Relaxed structures: SrPt2

In SrPt2, one Pt atom in 16 was replaced by Ga, Pd or Au. All runs used one cell of 24 atoms, in which the atoms and the lattice relaxed.

Ga substituting for Pt in SrPt2 (Fd-3m), 1 in 16, relaxed in PBE (VASP):
{"group": "R-3m", "cell": {"a": 11.227, "c": 13.469}, "sites": [["Ga", "3a", 0, 0, 0], ["Pt", "9e", 0, 0.5, 0], ["Pt", "18g", 0, 0.2497, 0.5], ["Pt", "18h", 0.0843, 0.1687, 0.159], ["Sr", "6c", 0, 0, 0.374], ["Sr", "18h", 0.0066, 0.5033, 0.3757]]}

Pd substituting for Pt in SrPt2 (Fd-3m), 1 in 16, relaxed in PBE (VASP):
{"group": "R-3m", "cell": {"a": 11.14, "c": 13.673}, "sites": [["Pd", "3a", 0, 0, 0], ["Pt", "9e", 0, 0.5, 0], ["Pt", "18g", 0, 0.2507, 0.5], ["Pt", "18h", 0.0829, 0.1659, 0.1682], ["Sr", "6c", 0, 0, 0.3759], ["Sr", "18h", 0.0002, 0.5001, 0.625]]}

Au substituting for Pt in SrPt2 (Fd-3m), 1 in 16, relaxed in PBE (VASP):
{"group": "R-3m", "cell": {"a": 11.169, "c": 13.7}, "sites": [["Au", "3a", 0, 0, 0], ["Pt", "9e", 0, 0.5, 0], ["Pt", "18g", 0, 0.2507, 0.5], ["Pt", "18h", 0.0834, 0.1668, 0.1692], ["Sr", "6c", 0, 0, 0.3765], ["Sr", "18h", 0.0018, 0.5009, 0.375]]}
